Relaxed structures: SrZrO3

The crystal structure of SrZrO3 was changed from Amm2 to R3m or P4mm. The composition was held, and the atoms and the lattice relaxed within each structure's symmetry.

SrZrO3 (R3m), unstable to distortion according to a learned potential, relaxed in PBE (GPAW):
{"group": "R3m", "cell": {"a": 5.882, "c": 7.263}, "sites": [["O", "9b", 0.0076, 0.5038, 0.9831], ["Sr", "3a", 0, 0, 0.0221], ["Zr", "3a", 0, 0, 0.4996]]}

SrZrO3 (P4mm), unstable to distortion according to a learned potential, relaxed in PBE (GPAW):
{"group": "P4mm", "cell": {"a": 4.152, "c": 4.213}, "sites": [["O", "1a", 0, 0, 0.564], ["O", "2c", 0, 0.5, 0.0415], ["Sr", "1b", 0.5, 0.5, 0.6282], ["Zr", "1a", 0, 0, 0.0847]]}
